Relaxed structures: WTiO4

Films of WTiO4 with (100) faces were cut to different thicknesses. Each has the bulk's composition, and bare surfaces. Indices refer to the conventional cell of the ordered crystal (P21212). The in-plane lattice was held at the bulk's, and all atoms relaxed.

The (100) surface of WTiO4 (P21212), 4.6 Å film, relaxed in r2SCAN:
12
Lattice="5.0007 0 0 0 5.5623 0 0 0 17.4879" pbc="T T F"
O 4.183 3.449 6.44
O 1.612 4.589 6.63
W 2.757 3.592 7.579
Ti 4.95 4.745 7.71
O 0.749 0.798 8.491
O 3.252 2.015 8.615
O 0.751 3.547 8.873
O 3.249 4.765 8.997
Ti 2.45 0.817 9.778
W 0.256 1.971 9.909
O 4.112 0.973 10.858
O 1.683 2.113 11.048

The (100) surface of WTiO4 (P21212), 4.6 Å film, relaxed in PBEsol:
12
Lattice="4.9699 0 0 0 5.5615 0 0 0 17.4879" pbc="T T F"
O 4.148 3.458 6.433
O 1.596 4.598 6.624
W 2.732 3.586 7.584
Ti 4.93 4.747 7.703
O 0.744 0.786 8.51
O 3.246 2.024 8.632
O 0.761 3.537 8.856
O 3.229 4.775 8.978
Ti 2.445 0.815 9.785
W 0.247 1.975 9.904
O 4.081 0.964 10.864
O 1.663 2.103 11.055

The (100) surface of WTiO4 (P21212), 7.0 Å film, relaxed in r2SCAN:
18
Lattice="5.0007 0 0 0 5.5623 0 0 0 19.8095" pbc="T T F"
O 4.252 3.619 6.414
O 1.727 4.577 6.625
W 2.904 3.602 7.636
Ti 0.21 4.697 7.764
O 3.305 2.05 8.646
O 0.771 0.732 8.741
O 3.41 5.03 8.723
O 1.053 3.438 8.817
Ti 2.5 0.778 9.905
W 0 2.075 9.905
O 3.948 3.438 10.993
O 4.23 0.732 11.068
O 1.59 5.03 11.087
O 1.695 2.05 11.164
Ti 4.79 4.697 12.045
W 2.096 3.602 12.173
O 3.273 4.577 13.185
O 0.749 3.619 13.395

The (100) surface of WTiO4 (P21212), 7.0 Å film, relaxed in PBEsol:
18
Lattice="4.9699 0 0 0 5.5615 0 0 0 19.8095" pbc="T T F"
O 4.274 3.607 6.471
O 1.756 4.59 6.653
W 2.915 3.6 7.683
Ti 0.26 4.698 7.804
O 3.284 2.017 8.65
O 0.77 0.747 8.748
O 3.439 5.039 8.747
O 1.12 3.434 8.848
Ti 2.485 0.76 9.905
W 0 2.114 9.905
O 3.849 3.434 10.962
O 4.2 0.747 11.061
O 1.531 5.039 11.062
O 1.686 2.017 11.16
Ti 4.71 4.698 12.006
W 2.055 3.6 12.126
O 3.214 4.59 13.157
O 0.696 3.607 13.338

The (100) surface of WTiO4 (P21212), 11.6 Å film, relaxed in r2SCAN:
30
Lattice="5.0007 0 0 0 5.5623 0 0 0 24.4527" pbc="T T F"
O 4.042 3.53 6.394
O 1.522 4.449 6.598
W 2.71 3.529 7.647
Ti 4.973 4.672 7.684
O 0.623 0.682 8.677
O 3.204 5.023 8.654
O 3.21 2.095 8.807
O 0.801 3.397 8.776
Ti 2.182 0.715 9.894
W 0.022 2.051 9.959
O 4.036 0.75 10.997
O 1.613 2.222 11.105
O 4.149 3.531 11.162
O 1.64 4.898 11.152
W 2.5 3.474 12.226
Ti 0 5.159 12.226
O 3.388 2.222 13.348
O 0.852 3.531 13.291
O 3.361 4.898 13.301
O 0.965 0.75 13.455
W 4.979 2.051 14.494
Ti 2.819 0.715 14.559
O 1.791 2.095 15.645
O 4.2 3.397 15.676
O 4.377 0.682 15.776
O 1.796 5.023 15.799
W 2.29 3.529 16.806
Ti 0.027 4.672 16.768
O 3.479 4.449 17.855
O 0.959 3.53 18.059

The (100) surface of WTiO4 (P21212), 11.6 Å film, relaxed in PBEsol:
30
Lattice="4.9699 0 0 0 5.5615 0 0 0 24.4527" pbc="T T F"
O 4.008 3.537 6.446
O 1.495 4.471 6.607
W 2.666 3.538 7.681
Ti 4.963 4.684 7.723
O 0.592 0.668 8.713
O 3.184 5.027 8.667
O 3.177 2.101 8.825
O 0.807 3.368 8.767
Ti 2.171 0.716 9.927
W 4.963 2.044 9.987
O 3.968 0.739 11.017
O 1.578 2.228 11.117
O 4.139 3.532 11.145
O 1.643 4.888 11.14
W 2.485 3.476 12.226
Ti 0 5.148 12.226
O 3.392 2.228 13.336
O 0.831 3.532 13.308
O 3.327 4.888 13.313
O 1.001 0.739 13.435
Ti 2.799 0.716 14.526
W 0.007 2.044 14.465
O 1.793 2.101 15.627
O 4.378 0.668 15.739
O 4.163 3.368 15.685
O 1.786 5.027 15.786
Ti 0.007 4.684 16.729
W 2.304 3.538 16.771
O 3.474 4.471 17.845
O 0.962 3.537 18.007
